Relaxed structures from a DFT study of Ru on Ti's site in TiO2 (I41/amd)

They can include metastable forms and reference structures, such as a clean host or a free molecule. Learned potentials proposed many of the starting structures, and made any amorphous part.

A periodic cell (O48RuTi23, charge +2, net moment 2 μB), relaxed in DD-RSH-CAM:
72
Lattice="0 0 9.58 -7.5551 7.5551 0 -9.4438 -1.8888 4.79" pbc="T T T"
Ti -3.859 2.845 1.169
Ti -7.553 6.58 1.24
O -5.677 2.848 1.624
O -9.448 6.62 1.636
O -3.752 2.843 3.142
O -7.555 2.809 3.176
O -11.327 6.59 3.166
O -7.555 6.58 3.174
Ti -5.66 -0.954 3.595
Ti -5.696 2.832 3.601
Ti -9.474 2.892 3.574
Ti -9.45 6.627 3.586
O -5.573 0.946 3.994
O -1.852 0.944 4.018
O -9.507 0.95 4.049
O -13.219 4.726 4.029
O -9.442 4.711 4.047
O -5.66 4.709 4.034
O -9.454 -0.942 5.594
O -5.703 -0.928 5.565
O -13.233 2.836 5.556
O -9.475 2.827 5.6
O -5.71 2.812 5.565
O -9.432 6.618 5.572
Ti -5.469 0.935 5.93
Ru -9.523 0.962 5.96
Ti -1.813 0.956 5.978
Ti -13.227 4.719 5.994
Ti -5.675 4.706 6
Ti -9.455 4.788 6.021
O -7.579 0.951 6.135
O -11.335 0.946 6.366
O -3.727 0.952 6.399
O -15.112 4.726 6.431
O -11.341 4.747 6.422
O -7.56 4.714 6.433
O -9.389 0.948 7.868
O -5.72 0.938 7.878
O -1.887 0.935 7.966
O -13.224 4.702 7.96
O -9.446 4.744 7.964
O -5.668 4.723 7.959
Ti -3.736 0.935 8.412
Ti -11.383 0.963 8.405
Ti -15.102 4.699 8.384
Ti -11.342 4.729 8.379
Ti -7.558 4.708 8.377
Ti -7.497 0.928 8.516
O -7.555 -0.956 8.82
O -11.311 2.829 8.803
O -7.563 2.84 8.82
O -3.802 2.828 8.807
O -11.347 6.613 8.813
O -7.544 6.615 8.835
O -11.319 0.945 10.328
O -3.792 0.944 10.338
O -7.537 0.943 10.351
O -15.118 4.71 10.37
O -11.342 4.718 10.352
O -7.565 4.724 10.373
Ti -7.522 -1.009 10.795
Ti -11.363 2.855 10.778
Ti -7.583 2.873 10.793
Ti -11.329 6.599 10.785
O -5.668 -0.952 11.21
O -9.43 -0.942 11.224
O -13.226 2.815 11.199
O -9.446 2.846 11.223
O -11.34 2.839 12.742
O -7.556 -0.935 12.758
Ti -9.431 -1.003 13.185
Ti -13.232 2.843 13.176

A periodic cell (O48RuTi23, charge -2), relaxed in DD-RSH-CAM:
72
Lattice="0 0 9.58 -7.5551 7.5551 0 -9.4438 -1.8888 4.79" pbc="T T T"
Ti -3.812 2.832 1.201
Ti -7.56 6.605 1.195
O -5.713 2.835 1.631
O -9.462 6.587 1.621
O -7.581 2.843 3.173
O -3.848 2.845 3.182
O -11.343 6.625 3.165
O -7.555 6.624 3.166
Ti -5.672 -0.942 3.593
Ti -9.438 2.795 3.643
Ti -5.667 2.837 3.6
Ti -9.449 6.608 3.594
O -9.446 0.94 3.92
O -5.677 0.943 4.018
O -1.904 0.969 3.997
O -13.218 4.722 4.015
O -5.69 4.735 4.023
O -9.455 4.765 3.995
O -9.436 6.652 5.538
O -9.446 -1.07 5.559
O -5.643 -0.956 5.551
O -13.252 2.844 5.551
O -5.642 2.849 5.56
O -9.446 2.96 5.561
Ru -9.446 0.946 6.025
Ti -5.633 0.95 5.99
Ti -1.869 0.97 5.985
Ti -13.222 4.723 5.988
Ti -9.441 4.731 5.984
Ti -5.667 4.735 5.986
O -11.472 0.947 6.424
O -7.417 0.945 6.424
O -3.732 0.947 6.42
O -15.097 4.704 6.423
O -11.346 4.747 6.424
O -7.538 4.753 6.411
O -5.595 0.928 7.972
O -1.862 0.927 7.959
O -13.221 4.718 7.963
O -9.443 4.702 7.956
O -5.657 4.699 7.954
O -9.442 0.947 8.134
Ti -11.294 0.935 8.309
Ti -7.588 0.944 8.311
Ti -3.775 0.937 8.39
Ti -15.114 4.732 8.383
Ti -11.328 4.705 8.383
Ti -7.549 4.715 8.383
O -7.535 -0.944 8.798
O -11.344 2.833 8.8
O -7.534 2.809 8.791
O -3.76 2.834 8.808
O -11.301 6.598 8.814
O -7.538 6.566 8.786
O -15.101 4.73 10.344
O -11.349 4.714 10.345
O -7.569 4.683 10.329
O -7.535 0.934 10.36
O -3.81 0.929 10.35
O -11.357 0.955 10.359
Ti -7.563 -0.915 10.778
Ti -11.323 2.807 10.778
Ti -7.577 2.813 10.774
Ti -11.332 6.601 10.774
O -5.666 -0.956 11.207
O -9.428 -0.94 11.198
O -9.46 2.832 11.199
O -13.221 2.851 11.208
O -7.548 -0.957 12.748
O -11.34 2.838 12.75
Ti -9.447 -0.923 13.219
Ti -13.212 2.827 13.172

A periodic cell (O48RuTi23, charge +3, atomic moments summing to 1 μB), relaxed in r2SCAN:
72
Lattice="0 0 9.58 -7.5551 7.5551 0 -9.4438 -1.8888 4.79" pbc="T T T"
Ti -3.902 2.846 1.18
Ti -7.541 6.53 1.242
O -5.682 2.844 1.593
O -9.434 6.65 1.61
O -3.727 2.833 3.124
O -7.556 2.782 3.19
O -11.325 6.595 3.189
O -7.552 6.558 3.193
Ti -9.458 2.954 3.542
Ti -5.654 -0.947 3.603
Ti -5.677 2.821 3.619
Ti -9.444 6.655 3.58
O -9.439 0.947 4.038
O -5.597 0.945 3.992
O -1.841 0.956 4.001
O -13.213 4.722 4.006
O -9.438 4.733 4.027
O -5.638 4.702 4.007
O -9.436 -0.93 5.592
O -5.719 -0.935 5.59
O -13.178 2.822 5.593
O -9.455 2.814 5.599
O -5.719 2.812 5.584
O -9.448 6.627 5.596
Ru -9.442 0.944 5.892
Ti -5.546 0.93 5.974
Ti -1.845 0.951 5.995
Ti -13.22 4.721 5.989
Ti -5.675 4.708 5.997
Ti -9.455 4.802 6.037
O -11.193 0.936 6.302
O -7.691 0.945 6.303
O -3.763 0.954 6.38
O -15.109 4.718 6.398
O -11.331 4.739 6.396
O -7.562 4.702 6.4
O -9.446 0.944 7.91
O -5.715 0.936 7.918
O -1.888 0.973 7.979
O -13.222 4.714 7.979
O -5.671 4.723 7.982
O -9.448 4.756 7.987
Ti -3.768 0.958 8.408
Ti -15.098 4.694 8.387
Ti -7.556 4.68 8.367
Ti -11.347 4.752 8.387
Ti -7.54 0.915 8.459
Ti -11.352 0.976 8.467
O -7.569 -0.956 8.788
O -11.306 2.847 8.792
O -7.585 2.824 8.791
O -3.828 2.833 8.781
O -11.348 6.63 8.794
O -7.549 6.599 8.809
O -7.576 0.934 10.362
O -11.329 0.953 10.366
O -3.747 0.963 10.373
O -15.12 4.708 10.384
O -11.338 4.736 10.383
O -7.564 4.706 10.383
Ti -7.51 -0.992 10.78
Ti -7.595 2.822 10.78
Ti -11.372 2.877 10.781
Ti -11.322 6.622 10.784
O -9.435 -0.963 11.187
O -5.662 -0.925 11.187
O -13.225 2.829 11.188
O -9.449 2.872 11.187
O -7.559 -0.922 12.773
O -11.326 2.799 12.772
Ti -9.429 -1.065 13.122
Ti -13.233 2.838 13.183
